Relaxed structures: Ag4CuS2

Films of Ag4CuS2 were cut with (0001) or (11-20) faces. Each has the bulk's composition, and bare surfaces. Indices refer to the conventional cell of the ordered crystal (R-3m). The in-plane lattice was held at the bulk's, and all atoms relaxed.

Ag4CuS2 (R-3m), relaxed in PBEsol (VASP):
{"group": "R-3m", "cell": {"a": 4.445, "c": 21.292}, "sites": [["Ag", "6c", 0, 0, 0.2367], ["Ag", "6c", 0, 0, 0.369], ["Cu", "3a", 0, 0, 0], ["S", "6c", 0, 0, 0.1066]]}

Ag4CuS2 (R-3m), relaxed in BEEF-vdW (VASP):
{"group": "R-3m", "cell": {"a": 4.622, "c": 22.057}, "sites": [["Ag", "6c", 0, 0, 0.2351], ["Ag", "6c", 0, 0, 0.3688], ["Cu", "3a", 0, 0, 0], ["S", "6c", 0, 0, 0.1032]]}

The (0001) surface of Ag4CuS2 (R-3m), 14.2 Å film, relaxed in r2SCAN (VASP):
14
Lattice="4.5194 0 0 -2.2597 3.9139 0 0 0 24.6375" pbc="T T F"
S 0 2.609 6.449
Ag 0 0 6.637
Ag 2.26 1.305 7.962
Cu 0 2.609 8.692
Ag 0 0 9.491
Ag 2.26 1.305 10.826
S 0 2.609 10.95
S 2.26 1.305 13.687
Ag 0 2.609 13.812
Ag 0 0 15.146
Cu 2.26 1.305 15.945
Ag 0 2.609 16.675
Ag 0 0 18.001
S 2.26 1.305 18.188

The (0001) surface of Ag4CuS2 (R-3m), 14.2 Å film, relaxed in PBEsol (VASP):
14
Lattice="4.4456 0 0 -2.2228 3.85 0 0 0 24.6375" pbc="T T F"
S 0 2.567 6.525
Ag 0 0 6.719
Ag 2.223 1.283 8.002
Cu 0 2.567 8.775
Ag 0 0 9.544
Ag 2.223 1.283 10.811
S 0 2.567 11.042
S 2.223 1.283 13.596
Ag 0 2.567 13.827
Ag 0 0 15.093
Cu 2.223 1.283 15.863
Ag 0 2.567 16.636
Ag 0 0 17.919
S 2.223 1.283 18.113

The (0001) surface of Ag4CuS2 (R-3m), 14.2 Å film, relaxed in BEEF-vdW (VASP):
14
Lattice="4.6216 0 0 -2.3108 4.0024 0 0 0 24.6375" pbc="T T F"
S 0 2.668 6.368
Ag 0 0 6.486
Ag 2.311 1.334 7.87
Cu 0 2.668 8.636
Ag 0 0 9.438
Ag 2.311 1.334 10.805
S 0 2.668 10.916
S 2.311 1.334 13.721
Ag 0 2.668 13.833
Ag 0 0 15.2
Cu 2.311 1.334 16.001
Ag 0 2.668 16.767
Ag 0 0 18.152
S 2.311 1.334 18.27
